Relaxed structures: Sc4Pt3Zn

Biaxial strain was applied to Sc4Pt3Zn in the (001) plane. Positive strain is tensile. The atoms and the rest of the lattice relaxed, so that the only stress is the imposed one.

Sc4Pt3Zn (P4/mmm), relaxed in r2SCAN (VASP):
{"group": "P4/mmm", "cell": {"a": 3.335, "c": 12.871}, "sites": [["Pt", "1c", 0.5, 0.5, 0], ["Pt", "2h", 0.5, 0.5, 0.2487], ["Sc", "2g", 0, 0, 0.1237], ["Sc", "2g", 0, 0, 0.3711], ["Zn", "1d", 0.5, 0.5, 0.5]]}

Sc4Pt3Zn (P4/mmm), relaxed in SG4 (VASP):
{"group": "P4/mmm", "cell": {"a": 3.309, "c": 12.755}, "sites": [["Pt", "1c", 0.5, 0.5, 0], ["Pt", "2h", 0.5, 0.5, 0.2479], ["Sc", "2g", 0, 0, 0.1237], ["Sc", "2g", 0, 0, 0.3712], ["Zn", "1d", 0.5, 0.5, 0.5]]}

Sc4Pt3Zn (P4/mmm), -1.6% biaxial strain in the (001) plane, relaxed in r2SCAN (VASP):
{"group": "P4/mmm", "cell": {"a": 3.282, "c": 13.109}, "sites": [["Pt", "1c", 0.5, 0.5, 0], ["Pt", "2h", 0.5, 0.5, 0.2497], ["Sc", "2g", 0, 0, 0.124], ["Sc", "2g", 0, 0, 0.3713], ["Zn", "1d", 0.5, 0.5, 0.5]]}

Sc4Pt3Zn (P4/mmm), -1.6% biaxial strain in the (001) plane, relaxed in PBEsol (VASP):
{"group": "P4/mmm", "cell": {"a": 3.255, "c": 12.969}, "sites": [["Pt", "1c", 0.5, 0.5, 0], ["Pt", "2h", 0.5, 0.5, 0.2493], ["Sc", "2g", 0, 0, 0.1242], ["Sc", "2g", 0, 0, 0.3718], ["Zn", "1d", 0.5, 0.5, 0.5]]}

Sc4Pt3Zn (P4/mmm), -1.6% biaxial strain in the (001) plane, relaxed in SG4 (VASP):
{"group": "P4/mmm", "cell": {"a": 3.257, "c": 12.976}, "sites": [["Pt", "1c", 0.5, 0.5, 0], ["Pt", "2h", 0.5, 0.5, 0.2487], ["Sc", "2g", 0, 0, 0.124], ["Sc", "2g", 0, 0, 0.3715], ["Zn", "1d", 0.5, 0.5, 0.5]]}

Sc4Pt3Zn (P4/mmm), -0.8% biaxial strain in the (001) plane, relaxed in r2SCAN (VASP):
{"group": "P4/mmm", "cell": {"a": 3.308, "c": 12.963}, "sites": [["Pt", "1c", 0.5, 0.5, 0], ["Pt", "2h", 0.5, 0.5, 0.249], ["Sc", "2g", 0, 0, 0.1238], ["Sc", "2g", 0, 0, 0.3712], ["Zn", "1d", 0.5, 0.5, 0.5]]}

Sc4Pt3Zn (P4/mmm), -0.8% biaxial strain in the (001) plane, relaxed in PBEsol (VASP):
{"group": "P4/mmm", "cell": {"a": 3.281, "c": 12.843}, "sites": [["Pt", "1c", 0.5, 0.5, 0], ["Pt", "2h", 0.5, 0.5, 0.2487], ["Sc", "2g", 0, 0, 0.124], ["Sc", "2g", 0, 0, 0.3716], ["Zn", "1d", 0.5, 0.5, 0.5]]}

Sc4Pt3Zn (P4/mmm), -0.8% biaxial strain in the (001) plane, relaxed in SG4 (VASP):
{"group": "P4/mmm", "cell": {"a": 3.283, "c": 12.854}, "sites": [["Pt", "1c", 0.5, 0.5, 0], ["Pt", "2h", 0.5, 0.5, 0.2482], ["Sc", "2g", 0, 0, 0.1239], ["Sc", "2g", 0, 0, 0.3714], ["Zn", "1d", 0.5, 0.5, 0.5]]}

Sc4Pt3Zn (P4/mmm), +0.8% biaxial strain in the (001) plane, relaxed in r2SCAN (VASP):
{"group": "P4/mmm", "cell": {"a": 3.362, "c": 12.77}, "sites": [["Pt", "1c", 0.5, 0.5, 0], ["Pt", "2h", 0.5, 0.5, 0.2485], ["Sc", "2g", 0, 0, 0.1236], ["Sc", "2g", 0, 0, 0.3709], ["Zn", "1d", 0.5, 0.5, 0.5]]}

Sc4Pt3Zn (P4/mmm), +0.8% biaxial strain in the (001) plane, relaxed in PBEsol (VASP):
{"group": "P4/mmm", "cell": {"a": 3.334, "c": 12.624}, "sites": [["Pt", "1c", 0.5, 0.5, 0], ["Pt", "2h", 0.5, 0.5, 0.2482], ["Sc", "2g", 0, 0, 0.1237], ["Sc", "2g", 0, 0, 0.3712], ["Zn", "1d", 0.5, 0.5, 0.5]]}

Sc4Pt3Zn (P4/mmm), +0.8% biaxial strain in the (001) plane, relaxed in SG4 (VASP):
{"group": "P4/mmm", "cell": {"a": 3.336, "c": 12.643}, "sites": [["Pt", "1c", 0.5, 0.5, 0], ["Pt", "2h", 0.5, 0.5, 0.2477], ["Sc", "2g", 0, 0, 0.1236], ["Sc", "2g", 0, 0, 0.371], ["Zn", "1d", 0.5, 0.5, 0.5]]}

Sc4Pt3Zn (P4/mmm), +1.6% biaxial strain in the (001) plane, relaxed in r2SCAN (VASP):
{"group": "P4/mmm", "cell": {"a": 3.388, "c": 12.659}, "sites": [["Pt", "1c", 0.5, 0.5, 0], ["Pt", "2h", 0.5, 0.5, 0.2484], ["Sc", "2g", 0, 0, 0.1234], ["Sc", "2g", 0, 0, 0.3707], ["Zn", "1d", 0.5, 0.5, 0.5]]}

Sc4Pt3Zn (P4/mmm), +1.6% biaxial strain in the (001) plane, relaxed in PBEsol (VASP):
{"group": "P4/mmm", "cell": {"a": 3.361, "c": 12.506}, "sites": [["Pt", "1c", 0.5, 0.5, 0], ["Pt", "2h", 0.5, 0.5, 0.2482], ["Sc", "2g", 0, 0, 0.1236], ["Sc", "2g", 0, 0, 0.371], ["Zn", "1d", 0.5, 0.5, 0.5]]}

Sc4Pt3Zn (P4/mmm), +1.6% biaxial strain in the (001) plane, relaxed in SG4 (VASP):
{"group": "P4/mmm", "cell": {"a": 3.363, "c": 12.528}, "sites": [["Pt", "1c", 0.5, 0.5, 0], ["Pt", "2h", 0.5, 0.5, 0.2477], ["Sc", "2g", 0, 0, 0.1235], ["Sc", "2g", 0, 0, 0.3708], ["Zn", "1d", 0.5, 0.5, 0.5]]}

Sc4Pt3Zn (P4/mmm), +1.6% biaxial strain in the (001) plane, other dimensions held, relaxed in r2SCAN (VASP):
{"group": "P4/mmm", "cell": {"a": 3.388, "c": 12.869}, "sites": [["Pt", "1c", 0.5, 0.5, 0], ["Pt", "2h", 0.5, 0.5, 0.2481], ["Sc", "2g", 0, 0, 0.1231], ["Sc", "2g", 0, 0, 0.3697], ["Zn", "1d", 0.5, 0.5, 0.5]]}

Sc4Pt3Zn (P4/mmm), +1.6% biaxial strain in the (001) plane, other dimensions held, relaxed in PBEsol (VASP):
{"group": "P4/mmm", "cell": {"a": 3.361, "c": 12.739}, "sites": [["Pt", "1c", 0.5, 0.5, 0], ["Pt", "2h", 0.5, 0.5, 0.2477], ["Sc", "2g", 0, 0, 0.1232], ["Sc", "2g", 0, 0, 0.37], ["Zn", "1d", 0.5, 0.5, 0.5]]}

Sc4Pt3Zn (P4/mmm), +1.6% biaxial strain in the (001) plane, other dimensions held, relaxed in SG4 (VASP):
{"group": "P4/mmm", "cell": {"a": 3.363, "c": 12.753}, "sites": [["Pt", "1c", 0.5, 0.5, 0], ["Pt", "2h", 0.5, 0.5, 0.2472], ["Sc", "2g", 0, 0, 0.1231], ["Sc", "2g", 0, 0, 0.3698], ["Zn", "1d", 0.5, 0.5, 0.5]]}
